Relaxed structures: LaZnAl

Films of LaZnAl with (100) faces were cut to different thicknesses. Each has the bulk's composition, and bare surfaces. Indices refer to the conventional cell of the ordered crystal (Imm2). The in-plane lattice was held at the bulk's, and all atoms relaxed.

LaZnAl (Imm2), relaxed in r2SCAN:
{"group": "Imm2", "cell": {"a": 4.675, "b": 7.764, "c": 7.609}, "sites": [["Al", "4d", 0, 0.3103, 0.7011], ["La", "2a", 0, 0, 0], ["La", "2b", 0, 0.5, 0.0836], ["Zn", "4d", 0, 0.1896, 0.376]]}

LaZnAl (Imm2), relaxed in PBEsol:
{"group": "Imm2", "cell": {"a": 4.618, "b": 7.668, "c": 7.509}, "sites": [["Al", "4d", 0, 0.3109, 0.701], ["La", "2a", 0, 0, 0.9953], ["La", "2b", 0, 0.5, 0.0887], ["Zn", "4d", 0, 0.1873, 0.3759]]}

LaZnAl (Imm2), relaxed in r2SCAN+D4:
{"group": "Imm2", "cell": {"a": 4.657, "b": 7.745, "c": 7.57}, "sites": [["Al", "4d", 0, 0.3109, 0.701], ["La", "2a", 0, 0, 0.998], ["La", "2b", 0, 0.5, 0.0856], ["Zn", "4d", 0, 0.1887, 0.3761]]}

The (100) surface of LaZnAl (Imm2), 4.6 Å film, relaxed in r2SCAN:
12
Lattice="7.6087 0 0 0 7.7642 0 0 0 15.3092" pbc="T T F"
La 3.714 3.882 6.343
La 4.576 0 6.509
Al 1.497 1.343 6.522
Zn 6.676 2.536 6.516
Zn 6.676 5.229 6.516
Al 1.497 6.422 6.522
Zn 2.871 1.347 8.793
Al 5.301 2.54 8.787
La 0.772 3.882 8.8
Al 5.301 5.225 8.787
Zn 2.871 6.418 8.793
La 7.519 0 8.966

The (100) surface of LaZnAl (Imm2), 4.6 Å film, relaxed in PBEsol:
12
Lattice="7.5093 0 0 0 7.6675 0 0 0 15.3092" pbc="T T F"
La 3.648 3.834 6.421
Al 1.482 1.345 6.502
Zn 6.587 2.502 6.537
Zn 6.587 5.165 6.537
Al 1.482 6.323 6.502
La 4.528 0 6.563
La 0.773 3.834 8.746
Zn 2.832 1.332 8.772
Al 5.236 2.489 8.808
Al 5.236 5.179 8.808
Zn 2.832 6.336 8.772
La 7.402 0 8.888

The (100) surface of LaZnAl (Imm2), 4.6 Å film, relaxed in r2SCAN+D4:
12
Lattice="7.5698 0 0 0 7.7449 0 0 0 15.3092" pbc="T T F"
La 3.684 3.872 6.331
La 4.568 0 6.486
Al 1.484 1.339 6.524
Zn 6.645 2.538 6.519
Zn 6.645 5.207 6.519
Al 1.484 6.406 6.524
Zn 2.86 1.334 8.791
Al 5.269 2.533 8.785
La 0.783 3.872 8.823
Al 5.269 5.211 8.785
Zn 2.86 6.41 8.791
La 7.468 0 8.978

The (100) surface of LaZnAl (Imm2), 6.9 Å film, relaxed in r2SCAN:
18
Lattice="7.6087 0 0 0 7.7642 0 0 0 17.6184" pbc="T T F"
La 3.746 3.882 6.339
La 4.511 0 6.465
Al 1.529 1.363 6.499
Al 1.529 6.402 6.499
Zn 6.701 2.542 6.615
Zn 6.701 5.222 6.615
La 7.374 0 8.809
Zn 2.864 1.347 8.809
Al 5.213 2.467 8.809
La 0.943 3.882 8.809
Al 5.213 5.298 8.809
Zn 2.864 6.417 8.809
Zn 6.701 2.542 11.004
Zn 6.701 5.222 11.004
Al 1.529 1.363 11.12
Al 1.529 6.402 11.12
La 4.511 0 11.154
La 3.746 3.882 11.28

The (100) surface of LaZnAl (Imm2), 6.9 Å film, relaxed in PBEsol:
18
Lattice="7.5093 0 0 0 7.6675 0 0 0 17.6184" pbc="T T F"
La 3.679 3.834 6.404
La 4.477 0 6.511
Al 1.513 1.354 6.513
Al 1.513 6.313 6.513
Zn 6.615 2.512 6.622
Zn 6.615 5.156 6.622
La 7.267 0 8.809
Zn 2.817 1.332 8.809
Al 5.148 2.422 8.809
La 0.922 3.834 8.809
Al 5.148 5.246 8.809
Zn 2.817 6.335 8.809
Zn 6.615 2.512 10.997
Zn 6.615 5.156 10.997
La 4.477 0 11.107
Al 1.513 1.354 11.106
Al 1.513 6.313 11.106
La 3.679 3.834 11.214

The (100) surface of LaZnAl (Imm2), 6.9 Å film, relaxed in r2SCAN+D4:
18
Lattice="7.5698 0 0 0 7.7449 0 0 0 17.6184" pbc="T T F"
La 3.718 3.872 6.332
La 4.501 0 6.46
Al 1.519 1.357 6.499
Al 1.519 6.387 6.499
Zn 6.666 2.542 6.613
Zn 6.666 5.203 6.613
La 7.327 0 8.809
Zn 2.852 1.337 8.809
Al 5.185 2.467 8.809
La 0.948 3.872 8.809
Al 5.185 5.278 8.809
Zn 2.852 6.408 8.809
Zn 6.666 2.542 11.006
Zn 6.666 5.203 11.006
Al 1.519 1.357 11.12
Al 1.519 6.387 11.12
La 4.501 0 11.159
La 3.718 3.872 11.287

The (100) surface of LaZnAl (Imm2), 9.2 Å film, relaxed in r2SCAN:
24
Lattice="7.6087 0 0 0 7.7642 0 0 0 19.9276" pbc="T T F"
La 3.772 3.882 6.393
La 4.475 0 6.485
Al 1.558 1.377 6.463
Zn 6.701 2.546 6.547
Zn 6.701 5.218 6.547
Al 1.558 6.388 6.463
La 7.434 0 8.722
Zn 2.858 1.378 8.84
Al 5.268 2.461 8.819
La 0.82 3.882 8.779
Al 5.268 5.303 8.819
Zn 2.858 6.386 8.84
La 4.625 0 11.148
Al 1.464 1.421 11.109
Zn 6.662 2.504 11.088
Zn 6.662 5.26 11.088
Al 1.464 6.343 11.109
La 3.63 3.882 11.206
Zn 2.897 1.336 13.381
La 0.67 3.882 13.443
Zn 2.897 6.429 13.381
La 7.577 0 13.535
Al 5.362 2.506 13.465
Al 5.362 5.259 13.465

The (100) surface of LaZnAl (Imm2), 9.2 Å film, relaxed in PBEsol:
24
Lattice="7.5093 0 0 0 7.6675 0 0 0 19.9276" pbc="T T F"
La 4.448 0 6.54
Al 1.539 1.366 6.496
La 3.715 3.834 6.462
Al 1.539 6.302 6.496
Zn 6.609 2.51 6.575
Zn 6.609 5.158 6.575
La 7.322 0 8.745
Zn 2.818 1.357 8.846
Al 5.198 2.422 8.839
La 0.814 3.834 8.784
Al 5.198 5.246 8.839
Zn 2.818 6.31 8.846
La 4.568 0 11.143
Al 1.444 1.412 11.089
Zn 6.572 2.476 11.081
Zn 6.572 5.191 11.081
Al 1.444 6.256 11.089
La 3.567 3.834 11.183
Zn 2.855 1.324 13.352
Al 5.293 2.468 13.432
La 0.693 3.834 13.387
Al 5.293 5.2 13.432
Zn 2.855 6.344 13.352
La 7.47 0 13.466

The (100) surface of LaZnAl (Imm2), 9.2 Å film, relaxed in r2SCAN+D4:
24
Lattice="7.5698 0 0 0 7.7449 0 0 0 19.9276" pbc="T T F"
La 3.746 3.872 6.393
La 4.465 0 6.485
Al 1.547 1.371 6.468
Al 1.547 6.374 6.468
Zn 6.667 2.543 6.552
Zn 6.667 5.202 6.552
La 7.388 0 8.727
Zn 2.844 1.37 8.841
Al 5.239 2.459 8.821
La 0.825 3.872 8.784
Al 5.239 5.286 8.821
Zn 2.844 6.375 8.841
La 4.61 0 11.144
Al 1.454 1.414 11.107
Zn 6.629 2.503 11.087
Zn 6.629 5.242 11.087
Al 1.454 6.331 11.107
La 3.603 3.872 11.2
Zn 2.882 1.329 13.375
La 0.68 3.872 13.443
Zn 2.882 6.415 13.375
La 7.531 0 13.534
Al 5.332 2.501 13.459
Al 5.332 5.244 13.459
